Computed properties of PbAl2 (Immm)

PbAl2 was derived from GaAl2 (Immm; itself made from Al by substitution) by replacing Ga by Pb.

Method
PBE: plane-wave DFT (VASP), gave the structure
PET-MAD-S 1.6: machine-learned potential, relaxed for itself

Computing times, on virtual CPUs of a shared server
Method | k-points | One run
PBE (VASP) | 13×13×13 | not given
MS2 (GPAW) | 13×13×13 | 10 min on 6 CPUs
PET-MAD-S 1.6 | n/a | under 1 s on 1 CPU
One run is the wall time to compute the 3-atom cell from scratch, at fixed geometry with those k-points, plus any analysis of its bands, orbitals and charges, which differs between methods.

The cell's proportions changed by 32% as it relaxed. A machine-learned potential finds that this structure, once disturbed, distorts and gains at least 58 meV per atom. The density of states is a broadened average over interpolated bands, and can be 20% or more from the value at the Fermi level itself. The Fermi velocity is from interpolated bands, which at times puts it 10 to 20% too low.

Structure
The crystal is orthorhombic (Immm). Its primitive cell in JSON:
{"lattice_angstrom": [[-3.1838, 0.0, 0.0], [0.0, 3.9661, 0.0], [1.5919, -1.9831, -5.4501]], "species": ["Al", "Al", "Pb"], "fractional": [[0.1967, 0.1967, 0.3935], [0.8033, 0.8033, 0.6065], [0.5, 0.5, 0.0]]}

Stability
At 0 K, PET-MAD-S 1.6 finds it unstable, with imaginary vibration in a supercell of 48 atoms (down to 73i cm⁻¹). In PBE it is unstable against its elements.

Properties
Formation energy (eV/atom): PBE gives 0.227, PET-MAD-S 1.6 gives 0.260
Volume per atom (Å³): PBE gives 22.94, PET-MAD-S 1.6 gives 21.74
Bulk modulus (GPa): PET-MAD-S 1.6 gives 52
Density of states at E_F (states/eV per atom): PBE gives 0.48
Mean Fermi velocity (10⁵ m/s): PBE gives 12.1

It has no band gap in PBE, and the states at the Fermi level are mainly Pb p and Al p.